Relaxed structures: InGaAl2N4

In InGaAl2N4, one Ga atom in 4 was replaced by Ge or Sn. All runs used one cell of 32 atoms, in which the atoms and the lattice relaxed.

Ge substituting for Ga in InGaAl2N4 (Pm), 1 in 4, relaxed in PBE (VASP):
32
Lattice="0 5.687 -5.2847 0 -5.7062 -5.3059 -6.4971 -0.0096 -5.2953" pbc="T T T"
Al -4.851 -0.463 -13.252
N -3.24 0.368 -12.529
In -4.872 -2.345 -10.617
Al -3.247 0.445 -10.577
In -4.87 3.339 -10.58
N -3.26 -3.518 -9.923
N -4.876 -0.313 -9.869
N -1.624 -0.316 -9.874
N -3.237 2.178 -9.912
Ga -3.239 -3.407 -7.982
Al -1.646 -0.453 -7.957
Ga -3.258 2.29 -7.972
Ge 0 2.313 -7.966
Al -4.886 -0.44 -7.948
N -4.925 -2.365 -7.504
N -1.628 -2.326 -7.497
N -1.573 3.331 -7.493
N -4.869 3.371 -7.486
N 0 0.459 -7.253
N -3.257 0.378 -7.233
Al 0 -5.252 -5.281
In -1.625 -2.336 -5.322
Al -3.25 0.454 -5.282
Al 0 0.463 -5.262
In -1.627 3.349 -5.284
N 0 -3.512 -4.559
N -4.873 -0.306 -4.578
N -1.622 -0.304 -4.574
N 0 2.192 -4.606
Al -1.611 -0.431 -2.652
Ga 0 2.325 -2.668
N 0 0.41 -1.924

Sn substituting for Ga in InGaAl2N4 (Pm), 1 in 4, relaxed in PBE (VASP):
32
Lattice="0 5.7419 -5.3024 0 -5.752 -5.3135 -6.5386 -0.005 -5.308" pbc="T T T"
Al -4.884 -0.49 -13.278
N -3.285 0.411 -12.558
In -4.88 -2.343 -10.667
Al -3.266 0.47 -10.599
In -4.892 3.386 -10.571
N -3.287 -3.539 -9.938
N -4.89 -0.313 -9.888
N -1.628 -0.3 -9.895
N -3.251 2.208 -9.932
Ga -3.248 -3.422 -7.995
Al -1.654 -0.485 -7.97
Al -4.879 -0.413 -7.962
Ga -3.291 2.324 -7.989
Sn 0 2.329 -7.947
N -1.633 -2.366 -7.536
N -4.806 -2.282 -7.465
N -4.906 3.381 -7.531
N -1.733 3.465 -7.459
N 0 0.271 -7.209
N -3.254 0.416 -7.25
In -1.659 -2.338 -5.359
Al 0 -5.295 -5.329
Al 0 0.433 -5.252
Al -3.273 0.475 -5.291
In -1.647 3.392 -5.263
N 0 -3.518 -4.731
N -4.911 -0.295 -4.587
N -1.649 -0.308 -4.58
N 0 2.199 -4.645
Al -1.66 -0.408 -2.654
Ga 0 2.331 -2.682
N 0 0.4 -1.963
